Relaxed structures: Cs2BaSn2Te4

In Cs2BaSn2Te4, every Sn atom was replaced by Ge or Pb. Each began in the structure of Cs2BaSn2Te4, and the atoms and the lattice relaxed within its symmetry.

Cs2BaSn2Te4 (C2/m), relaxed in PBEsol (VASP):
{"group": "C2/m", "cell": {"a": 19.248, "b": 4.495, "c": 9.604, "beta": 118.05}, "sites": [["Ba", "2a", 0, 0, 0], ["Cs", "4i", 0.1167, 0, 0.544], ["Sn", "4i", 0.203, 0.5, 0.0477], ["Te", "4i", 0.0488, 0.5, 0.7868], ["Te", "4i", 0.197, 0, 0.2496]]}

Cs2BaGe2Te4 (C2/m), relaxed in PBEsol (VASP):
{"group": "C2/m", "cell": {"a": 18.82, "b": 4.312, "c": 9.523, "beta": 117.69}, "sites": [["Ba", "2a", 0, 0, 0], ["Cs", "4i", 0.1172, 0, 0.5358], ["Ge", "4i", 0.2063, 0.5, 0.0434], ["Te", "4i", 0.0592, 0.5, 0.7945], ["Te", "4i", 0.1997, 0, 0.2347]]}

Cs2BaGe2Te4 (C2/m), relaxed in r2SCAN (VASP):
{"group": "C2/m", "cell": {"a": 19.42, "b": 4.405, "c": 9.674, "beta": 118.13}, "sites": [["Ba", "2a", 0, 0, 0], ["Cs", "4i", 0.1188, 0, 0.5414], ["Ge", "4i", 0.2014, 0.5, 0.0438], ["Te", "4i", 0.0574, 0.5, 0.7964], ["Te", "4i", 0.1972, 0, 0.2321]]}

Cs2BaPb2Te4 (C2/m), relaxed in r2SCAN (VASP):
{"group": "C2/m", "cell": {"a": 20.036, "b": 4.687, "c": 9.746, "beta": 117.71}, "sites": [["Ba", "2a", 0, 0, 0], ["Cs", "4i", 0.1186, 0, 0.5494], ["Pb", "4i", 0.1933, 0.5, 0.0381], ["Te", "4i", 0.0393, 0.5, 0.7792], ["Te", "4i", 0.1937, 0, 0.2443]]}

Cs2BaGe2Te4 (C2/m), held on the lattice of Cs2BaSn2Te4, relaxed in HSE06 (VASP):
{"group": "C2/m", "cell": {"a": 19.711, "b": 4.57, "c": 9.781, "beta": 117.78}, "sites": [["Ba", "2a", 0, 0, 0], ["Cs", "4i", 0.1244, 0, 0.5536], ["Ge", "4i", 0.1962, 0.5, 0.0389], ["Te", "4i", 0.0548, 0.5, 0.7992], ["Te", "4i", 0.1941, 0, 0.2217]]}

Cs2BaGe2Te4 (C2/m), held on the lattice of Cs2BaSn2Te4, relaxed in PBEsol (VASP):
{"group": "C2/m", "cell": {"a": 19.248, "b": 4.495, "c": 9.604, "beta": 118.05}, "sites": [["Ba", "2a", 0, 0, 0], ["Cs", "4i", 0.121, 0, 0.5466], ["Ge", "4i", 0.2011, 0.5, 0.0392], ["Te", "4i", 0.0551, 0.5, 0.795], ["Te", "4i", 0.1979, 0, 0.2274]]}

Cs2BaGe2Te4 (C2/m), held on the lattice of Cs2BaSn2Te4, relaxed in r2SCAN (VASP):
{"group": "C2/m", "cell": {"a": 19.667, "b": 4.57, "c": 9.799, "beta": 118.09}, "sites": [["Ba", "2a", 0, 0, 0], ["Cs", "4i", 0.1223, 0, 0.5504], ["Ge", "4i", 0.1969, 0.5, 0.0415], ["Te", "4i", 0.0547, 0.5, 0.7983], ["Te", "4i", 0.1954, 0, 0.2263]]}
